Relaxed structures: MoPtS4

A uniaxial stress strained MoPtS4 along [11-20]. Positive strain is tensile. The atoms and the rest of the lattice relaxed, so that the only stress is the imposed one.

MoPtS4 (P-6m2), -1.6% uniaxial strain along [11-20], relaxed in PBE+D3(BJ) (GPAW):
{"group": "Amm2", "cell": {"a": 11.799, "b": 3.195, "c": 5.661}, "sites": [["Mo", "2a", 0, 0, 0.6647], ["Pt", "2b", 0.5, 0, 0.997], ["S", "4c", 0.1305, 0, 0.9967], ["S", "4c", 0.3694, 0, 0.6724]]}

MoPtS4 (P-6m2), -0.8% uniaxial strain along [11-20], relaxed in PBE+D3(BJ) (GPAW):
{"group": "Amm2", "cell": {"a": 11.77, "b": 3.221, "c": 5.642}, "sites": [["Mo", "2a", 0, 0, 0.6659], ["Pt", "2b", 0.5, 0, 0.9983], ["S", "4c", 0.1307, 0, 0.9986], ["S", "4c", 0.3696, 0, 0.6693]]}

MoPtS4 (P-6m2), +0.8% uniaxial strain along [11-20], relaxed in PBE+D3(BJ) (GPAW):
{"group": "Amm2", "cell": {"a": 11.73, "b": 3.273, "c": 5.606}, "sites": [["Mo", "2a", 0, 0, 0.3326], ["Pt", "2b", 0.5, 0, 0.9986], ["S", "4c", 0.1307, 0, 0.9986], ["S", "4c", 0.3702, 0, 0.3358]]}

MoPtS4 (P-6m2), +1.6% uniaxial strain along [11-20], relaxed in PBE+D3(BJ) (GPAW):
{"group": "Amm2", "cell": {"a": 11.717, "b": 3.299, "c": 5.59}, "sites": [["Mo", "2a", 0, 0, 0.3301], ["Pt", "2b", 0.5, 0, 0.999], ["S", "4c", 0.1306, 0, 0.9955], ["S", "4c", 0.3705, 0, 0.34]]}

MoPtS4 (P-6m2), +1.6% uniaxial strain along [11-20], other dimensions held, relaxed in PBE+D3(BJ) (GPAW):
{"group": "Amm2", "cell": {"a": 11.748, "b": 3.299, "c": 5.624}, "sites": [["Mo", "2a", 0, 0, 0.3313], ["Pt", "2b", 0.5, 0, 0.9989], ["S", "4c", 0.1301, 0, 0.997], ["S", "4c", 0.3713, 0, 0.3379]]}
